Ba4Cu2O4IClBr2 (Amm2)

Ba4Cu2O4IClBr2 was modelled from Sr2CuO2ClBr (I4mm) by replacing Sr by Ba, then replacing 50% of the Cl by I in an ordered pattern.

How was it computed?
r2SCAN: meta-GGA DFT (VASP), gave the structure
PBEsol: plane-wave DFT (VASP), relaxed for itself

Computing times, on virtual CPUs of a shared Intel Xeon server
Method | k-points | One run
r2SCAN (VASP) | 6×6×6 | not given
r2SCAN (GPAW) | 6×6×6 | 39 min on 8 CPUs
PBEsol (VASP) | 6×6×6 | not given
mTASK (VASP) | 6×6×6 | not given
One run is the wall time to compute the 14-atom cell from scratch, at fixed geometry with those k-points, plus any analysis of its bands, orbitals and charges, which differs between methods.

The formation energy's elemental references include the Br2 molecule and the I2 molecule. The density of states is a broadened average over interpolated bands, and can be 20% or more from the value at the Fermi level itself.

What does the calculation predict?
Property | r2SCAN | PBEsol
Formation energy (eV/atom) | −2.195 | −2.017
Volume per atom (Å³) | 23.78 | 22.79
Density of states within 0.4 eV of E_F (states/eV per atom) | 0.15 | 0.20

It has no band gap in r2SCAN, and the states at the Fermi level are mainly Cu d and O p. The hybrid HSE06 in the program VASP has no result, as it failed a test of convergence. PBEsol+DMFT in the program w2dynamics has no result, as it moved more charge than its fixed density allows.

What is known of its stability?
At 0 K, the machine-learned potential MACE-MPA-0 finds no imaginary vibration in a supercell of 56 atoms. Its r2SCAN energy of mixing from Ba2CuO2ClBr and Ba2CuO2IBr in the I4mm structure is +6 meV/atom.

Where are the atoms?
data_Ba4Cu2O4IClBr2
_symmetry_space_group_name_H-M 'Amm2'
_symmetry_Int_Tables_number 38
_cell_length_a 5.805
_cell_length_b 5.806
_cell_length_c 19.758
_cell_angle_alpha 90
_cell_angle_beta 90
_cell_angle_gamma 90
loop_
_atom_site_label
_atom_site_fract_x
_atom_site_fract_y
_atom_site_fract_z
O1 0.2518 0.2482 0.0975
I1 0.5 0 0.2872
Cl1 0 0 0.75
Cu1 0.5 0 0.0968
Cu2 0 0 0.598
Br1 0 0 0.4296
Br2 0.5 0 0.9292
Ba1 0 0 0.005
Ba2 0.5 0 0.5044
Ba3 0 0 0.1898
Ba4 0.5 0 0.6896